Al2B2N2AsP (P3m1)

Al2B2N2AsP was modelled from GaBNP (P3m1; itself made from BN by substitution) by replacing Ga by Al, then making a 1 + 1 superlattice of P and As (0001) planes (on the ordered crystal's own axes).

PBE: plane-wave DFT (our DFT code), gave the structure
G0W0@PBE: many-body GW (VASP), at the PBE geometry
MACE-MPA-0: machine-learned potential, relaxed for itself

Computing times, on virtual CPUs of a shared Intel Xeon (Granite Rapids) server
Method | k-points | One run
PBE (our DFT code) | 10×10×3 | 23 s on 1 CPU
PBE0@PBE (GPAW) | 6×6×2 | not given
G0W0@PBE (VASP) | 5×5×1 | not given
MACE-MPA-0 | n/a | under 1 s on 1 CPU
One run is the wall time to compute the 8-atom cell from scratch, at fixed geometry with those k-points, plus any analysis of its bands, orbitals and charges, which differs between methods.

The G0W0@PBE gap is rough, as its k-mesh is coarse. The formation energy's elemental references include orthorhombic P.

Band gap (eV): PBE gives 0.39, G0W0@PBE gives 1.36
Formation energy (eV/atom): PBE gives −0.633, MACE-MPA-0 gives −0.645
Volume per atom (Å³): PBE gives 12.11, MACE-MPA-0 gives 12.17
Bulk modulus (GPa): PBE gives 154, MACE-MPA-0 gives 129
Harmonic-mean electron mass (m_e): PBE gives 0.268

In PBE the gap is direct in this ordered cell; the valence edge is mainly As p and B p; the conduction edge is mainly Al s and N s. The hybrid PBE0@PBE in the program GPAW disagrees on the band gap, giving 1.76 eV. mBJ in the program VASP has no result, as it failed a test of convergence.

At 0 K, PBE finds no imaginary vibration at the zone centre.

The crystal is trigonal (P3m1). Its primitive cell in POSCAR format:
Al2B2N2AsP
1.0
3.2207 0 0
-1.6104 2.7892 0
0 0 10.7863
B N As P Al
2 2 1 1 2
Direct
0.6667 0.3333 0.2199
0.6667 0.3333 0.7288
0.6667 0.3333 0.072
0.6667 0.3333 0.5799
0 0 0.2986
0 0 0.7984
0 0 0.0224
0 0 0.5301